C6H8N2O4S (P21/m)

The starting structure is Crystallography Open Database 4512027.

HSE06+D3: hybrid DFT (VASP), gave the structure
r2SCAN+D3(BJ): meta-GGA DFT (our DFT code), relaxed for itself

Computing times, on virtual CPUs of a shared AMD EPYC server
Method | k-points | One run
HSE06+D3 (VASP) | 3×3×2 | not given
r2SCAN+D3(BJ) (our DFT code) | 4×4×2 | 90 s on 1 CPU
r2SCAN+D4 (our DFT code) | 4×4×2 | 50 s on 1 CPU
TASK (VASP) | 4×4×2 | not given
HSE12 (VASP) | 2×2×1 | not given
One run is the wall time to compute the 42-atom cell from scratch, at fixed geometry with those k-points, plus any analysis of its bands, orbitals and charges, which differs between methods. Semilocal runs correct the energies, forces and stresses of HSE06+D3 (VASP) for a coarse k-mesh, and a single run's time leaves them out.

The formation energy's elemental references include diamond-cubic C and the S8 molecule. HSE06+D3 (VASP): In tests on layered crystals, this functional mostly had a layer's own lattice within 1%, but put the layers 2 to 3% too far apart. The HSE06+D3 k-mesh is coarse, which can put its gap about 0.05 eV off.

data_C6H8N2O4S
_symmetry_space_group_name_H-M 'P21/m'
_symmetry_Int_Tables_number 11
_cell_length_a 6.332
_cell_length_b 6.486
_cell_length_c 10.568
_cell_angle_alpha 90
_cell_angle_beta 91.22
_cell_angle_gamma 90
loop_
_atom_site_label
_atom_site_fract_x
_atom_site_fract_y
_atom_site_fract_z
H1 0.4628 0.25 0.3268
H2 0.7321 0.25 0.3814
H3 0.1185 0.25 0.7157
H4 0.8031 0.1153 0.1462
H5 0.5182 0.75 0.1529
H6 0.1851 0.25 0.4811
H7 0.2554 0.25 0.0771
C1 0.0687 0.25 0.2435
C2 0.2761 0.25 0.6787
C3 0.9837 0.25 0.0017
C4 0.9052 0.25 0.1361
C5 0.5085 0.25 0.5168
C6 0.4578 0.25 0.7462
N1 0.5734 0.25 0.3996
N2 0.3053 0.25 0.5496
O1 0.2618 0.25 0.2158
O2 0.0031 0.25 0.3549
O3 0.1894 0.25 0.9873
O4 0.1384 0.75 0.089
S1 0.3284 0.75 0.3517

Band gap (eV): HSE06+D3 gives 4.74, r2SCAN+D3(BJ) gives 3.82
Formation energy (eV/atom): r2SCAN+D3(BJ) gives −0.516
Volume per atom (Å³): HSE06+D3 gives 10.33, r2SCAN+D3(BJ) gives 9.99

In HSE06+D3 the valence edge is mainly C p and N p; the conduction edge is mainly C p.

At 0 K, rVV10 in our DFT code finds a vibration that is very soft or unstable.